Relaxed structures: MgInAlO4

In MgInAlO4, every Mg atom was replaced by Zn or Cd. Each began in the structure of MgInAlO4, and the atoms and the lattice relaxed within its symmetry.

MgInAlO4 (Imma), relaxed in r2SCAN:
{"group": "Imma", "cell": {"a": 5.918, "b": 6.128, "c": 8.591}, "sites": [["Al", "4c", 0.25, 0.25, 0.25], ["In", "4a", 0, 0, 0], ["Mg", "4e", 0, 0.25, 0.6207], ["O", "8h", 0, 0.0334, 0.2506], ["O", "8i", 0.2472, 0.25, 0.0273]]}

MgInAlO4 (Imma), relaxed in r2SCAN+D3(BJ)-ATM:
{"group": "Imma", "cell": {"a": 5.903, "b": 6.114, "c": 8.577}, "sites": [["Al", "4c", 0.25, 0.25, 0.25], ["In", "4a", 0, 0, 0], ["Mg", "4e", 0, 0.25, 0.621], ["O", "8h", 0, 0.0332, 0.2507], ["O", "8i", 0.2476, 0.25, 0.0273]]}

ZnInAlO4 (Imma), relaxed in r2SCAN:
{"group": "Imma", "cell": {"a": 5.903, "b": 6.12, "c": 8.571}, "sites": [["Al", "4c", 0.25, 0.25, 0.25], ["In", "4a", 0, 0, 0], ["O", "8h", 0, 0.0349, 0.2505], ["O", "8i", 0.2471, 0.25, 0.027], ["Zn", "4e", 0, 0.25, 0.6231]]}

CdInAlO4 (Imma), relaxed in r2SCAN:
{"group": "Imma", "cell": {"a": 6.002, "b": 6.358, "c": 8.866}, "sites": [["Al", "4c", 0.25, 0.25, 0.25], ["Cd", "4e", 0, 0.25, 0.6312], ["In", "4a", 0, 0, 0], ["O", "8h", 0, 0.0478, 0.2445], ["O", "8i", 0.2354, 0.25, 0.0337]]}

CdInAlO4 (Imma), relaxed in r2SCAN+D3(BJ)-ATM:
{"group": "Imma", "cell": {"a": 5.985, "b": 6.347, "c": 8.851}, "sites": [["Al", "4c", 0.25, 0.25, 0.25], ["Cd", "4e", 0, 0.25, 0.6317], ["In", "4a", 0, 0, 0], ["O", "8h", 0, 0.0477, 0.2445], ["O", "8i", 0.2358, 0.25, 0.0336]]}

CdInAlO4 (Imma), held on the lattice of MgInAlO4, relaxed in r2SCAN:
{"group": "Imma", "cell": {"a": 5.918, "b": 6.128, "c": 8.591}, "sites": [["Al", "4c", 0.25, 0.25, 0.25], ["Cd", "4e", 0, 0.25, 0.6325], ["In", "4a", 0, 0, 0], ["O", "8h", 0, 0.0475, 0.2458], ["O", "8i", 0.2386, 0.25, 0.0332]]}

CdInAlO4 (Imma), held on the lattice of MgInAlO4, relaxed in PBEsol:
{"group": "Imma", "cell": {"a": 5.924, "b": 6.131, "c": 8.612}, "sites": [["Al", "4c", 0.25, 0.25, 0.25], ["Cd", "4e", 0, 0.25, 0.6328], ["In", "4a", 0, 0, 0], ["O", "8h", 0, 0.0471, 0.246], ["O", "8i", 0.2394, 0.25, 0.0327]]}
